Relaxed structures: Mg2CdZnO4

In Mg2CdZnO4, every O atom was replaced by S or Se. Each began in the structure of Mg2CdZnO4, and the atoms and the lattice relaxed within its symmetry.

Mg2CdZnO4 (P4mm), relaxed in PBE+D2 (Quantum ESPRESSO):
{"group": "P4mm", "cell": {"a": 3.105, "c": 8.959}, "sites": [["Cd", "1b", 0.5, 0.5, 0.2494], ["Mg", "1a", 0, 0, 0.5101], ["Mg", "1b", 0.5, 0.5, 0.7439], ["O", "1a", 0, 0, 0.2716], ["O", "1a", 0, 0, 0.7474], ["O", "1b", 0.5, 0.5, 0.5204], ["O", "1b", 0.5, 0.5, 0.981], ["Zn", "1a", 0, 0, 0.9762]]}

Mg2CdZnO4 (P4mm), relaxed in RPBE (SIESTA):
{"group": "P4mm", "cell": {"a": 3.184, "c": 8.977}, "sites": [["Cd", "1b", 0.5, 0.5, 0.2474], ["Mg", "1a", 0, 0, 0.5087], ["Mg", "1b", 0.5, 0.5, 0.7498], ["O", "1a", 0, 0, 0.2574], ["O", "1a", 0, 0, 0.7496], ["O", "1b", 0.5, 0.5, 0.5172], ["O", "1b", 0.5, 0.5, 0.984], ["Zn", "1a", 0, 0, 0.986]]}

Mg2CdZnS4 (P4mm), unstable to distortion according to a learned potential, relaxed in PBE (VASP):
{"group": "P4mm", "cell": {"a": 3.733, "c": 10.579}, "sites": [["Cd", "1b", 0.5, 0.5, 0.2477], ["Mg", "1a", 0, 0, 0.5034], ["Mg", "1b", 0.5, 0.5, 0.7524], ["S", "1a", 0, 0, 0.2475], ["S", "1a", 0, 0, 0.7543], ["S", "1b", 0.5, 0.5, 0.5087], ["S", "1b", 0.5, 0.5, 0.9937], ["Zn", "1a", 0, 0, 0.9923]]}

Mg2CdZnS4 (P4mm), unstable to distortion according to a learned potential, relaxed in PBE+D2 (Quantum ESPRESSO):
{"group": "P4mm", "cell": {"a": 3.689, "c": 10.435}, "sites": [["Cd", "1b", 0.5, 0.5, 0.2477], ["Mg", "1a", 0, 0, 0.5017], ["Mg", "1b", 0.5, 0.5, 0.7533], ["S", "1a", 0, 0, 0.2456], ["S", "1a", 0, 0, 0.7544], ["S", "1b", 0.5, 0.5, 0.5075], ["S", "1b", 0.5, 0.5, 0.9945], ["Zn", "1a", 0, 0, 0.9954]]}

Mg2CdZnSe4 (P4mm), unstable to distortion according to a learned potential, relaxed in PBE (VASP):
{"group": "P4mm", "cell": {"a": 3.921, "c": 11.111}, "sites": [["Cd", "1b", 0.5, 0.5, 0.2479], ["Mg", "1a", 0, 0, 0.5024], ["Mg", "1b", 0.5, 0.5, 0.7523], ["Se", "1a", 0, 0, 0.2462], ["Se", "1a", 0, 0, 0.7546], ["Se", "1b", 0.5, 0.5, 0.507], ["Se", "1b", 0.5, 0.5, 0.995], ["Zn", "1a", 0, 0, 0.9946]]}

Mg2CdZnSe4 (P4mm), unstable to distortion according to a learned potential, relaxed in PBE+D2 (Quantum ESPRESSO):
{"group": "P4mm", "cell": {"a": 3.872, "c": 10.969}, "sites": [["Cd", "1b", 0.5, 0.5, 0.2473], ["Mg", "1a", 0, 0, 0.5012], ["Mg", "1b", 0.5, 0.5, 0.7528], ["Se", "1a", 0, 0, 0.2448], ["Se", "1a", 0, 0, 0.7549], ["Se", "1b", 0.5, 0.5, 0.5056], ["Se", "1b", 0.5, 0.5, 0.9956], ["Zn", "1a", 0, 0, 0.9977]]}

Mg2CdZnSe4 (P4mm), unstable to distortion according to a learned potential, relaxed in RPBE (SIESTA):
{"group": "P4mm", "cell": {"a": 3.98, "c": 11.273}, "sites": [["Cd", "1b", 0.5, 0.5, 0.2479], ["Mg", "1a", 0, 0, 0.5022], ["Mg", "1b", 0.5, 0.5, 0.7519], ["Se", "1a", 0, 0, 0.2455], ["Se", "1a", 0, 0, 0.7538], ["Se", "1b", 0.5, 0.5, 0.5056], ["Se", "1b", 0.5, 0.5, 0.9957], ["Zn", "1a", 0, 0, 0.9974]]}
